Relaxed structures: TiSi2

In TiSi2, one Ti atom in 12 was replaced by Mn, Mo or Hf. All runs used one cell of 36 atoms, in which the atoms and the lattice relaxed.

Mn substituting for Ti in TiSi2 (Fddd), 1 in 12, relaxed in PBEsol:
{"group": "C222", "cell": {"a": 8.47, "b": 14.177, "c": 8.13}, "sites": [["Mn", "2c", 0, 0.5, 0.5], ["Si", "4i", 0, 0, 0.3377], ["Si", "4j", 0, 0.5, 0.1707], ["Si", "4k", 0.25, 0.25, 0.0838], ["Si", "4k", 0.25, 0.25, 0.4137], ["Si", "8l", 0.0013, 0.3336, 0.3363], ["Si", "8l", 0.0014, 0.1671, 0.8374], ["Si", "8l", 0.243, 0.4183, 0.5864], ["Si", "8l", 0.2489, 0.083, 0.911], ["Ti", "2a", 0, 0, 0], ["Ti", "4g", 0, 0.3343, 0], ["Ti", "4h", 0, 0.1664, 0.5], ["Ti", "4k", 0.25, 0.25, 0.7457], ["Ti", "8l", 0.249, 0.0835, 0.2481]]}
